Tetragonal LaNi2PbSi from first principles

This crystal was modelled from LaNi2SnGe (I4mm; itself made from LaNi2Sn2 by substitution) by replacing Ge by Si, then replacing Sn by Pb.

PBE: plane-wave DFT (VASP), gave the structure
PET-OMat-S: machine-learned potential, relaxed for itself
PBEsol: plane-wave DFT (our DFT code), relaxed for itself

Computing times, on virtual CPUs of a shared Intel Xeon (Granite Rapids) server
Method | k-points | One run
PBE (VASP) | 9×9×9 | not given
PBEsol (our DFT code) | 9×9×9 | 31 s on 1 CPU
r2SCAN (our DFT code) | 9×9×9 | 2.2 min on 1 CPU
PET-OMat-S | n/a | under 1 s on 1 CPU
One run is the wall time to compute the 5-atom cell from scratch, at fixed geometry with those k-points, plus any analysis of its bands, orbitals and charges, which differs between methods.

A machine-learned potential finds that this structure, once disturbed, distorts and gains at least 12 meV per atom. The density of states is a broadened average over interpolated bands, and can be 20% or more from the value at the Fermi level itself. The properties listed below are for a state with no moment on Ni.

data_LaNi2PbSi
_symmetry_space_group_name_H-M 'I4mm'
_symmetry_Int_Tables_number 107
_cell_length_a 4.299
_cell_length_b 4.299
_cell_length_c 10.554
_cell_angle_alpha 90
_cell_angle_beta 90
_cell_angle_gamma 90
loop_
_atom_site_label
_atom_site_fract_x
_atom_site_fract_y
_atom_site_fract_z
Ni1 0 0.5 0.23
Si1 0 0 0.6494
Pb1 0 0 0.3741
La1 0 0 0.0165

Property | PBE | PET-OMat-S | PBEsol
Formation energy (eV/atom) | −0.483 | −0.474 | −0.511
Volume per atom (Å³) | 19.50 | 19.32 | 18.65
Density of states at E_F (states/eV per atom) | 0.80 | n/a | 0.78

It has no band gap in PBE.

At 0 K, PET-OMat-S finds it unstable, with imaginary vibration at the zone centre (down to 35i cm⁻¹).